Orthorhombic Eu2Cu3AuGe4 from first principles

Eu2Cu3AuGe4 was built from EuCu2Ge2 (I4/mmm) by replacing 25% of the Cu by Au in an ordered pattern.

We optimised the atoms and lattice with plane-wave PBEsol in VASP, keeping the symmetry. We then ran r2SCAN (VASP) on the result. For comparison we relaxed it with the machine-learned potential SevenNet-l3i5.

Computing times, on virtual CPUs of a shared Intel Xeon server
Method | k-points | One run
PBEsol (VASP) | 6×6×6 | 7.8 min on 16 CPUs
r2SCAN (VASP) | 6×6×6 | 30 min on 16 CPUs
SevenNet-l3i5 | n/a | under 1 s on 1 CPU
One run is the wall time to compute the 10-atom cell from scratch, at fixed geometry with those k-points, plus any analysis of its bands, orbitals and charges, which differs between methods.

PBEsol: Without U the 4f levels lie too near the Fermi level. r2SCAN: Without U the 4f levels lie too near the Fermi level. The spins were started parallel, and another order may lie lower.

The crystal is orthorhombic (C222). Its primitive cell in JSON:
{"lattice_angstrom": [[4.1713, 4.1713, 0.0], [4.1676, -4.1676, 0.0], [-2.0857, -2.0857, -5.1226]], "species": ["Au", "Cu", "Cu", "Cu", "Ge", "Ge", "Ge", "Ge", "Eu", "Eu"], "fractional": [[0.0, 0.75, 0.5], [0.5, 0.25, 0.5], [0.5, 0.75, 0.5], [0.0, 0.25, 0.5], [0.1307, 0.4892, 0.2407], [0.6101, 0.0108, 0.2407], [0.3899, 0.0108, 0.7593], [0.8693, 0.4892, 0.7593], [0.0, 0.9966, 0.0], [0.5, 0.5034, 0.0]]}

Formation energy (eV/atom): PBEsol gives −0.525, SevenNet-l3i5 gives −0.458
Spin moment per atom (μB): PBEsol gives 1.35, r2SCAN gives 1.36
Volume per atom (Å³): PBEsol gives 17.81, SevenNet-l3i5 gives 18.89
Bulk modulus (GPa): SevenNet-l3i5 gives 77

It has no band gap in PBEsol, and the states at the Fermi level are mainly Eu f.

At 0 K, SevenNet-l3i5 finds no imaginary vibration in a supercell of 80 atoms.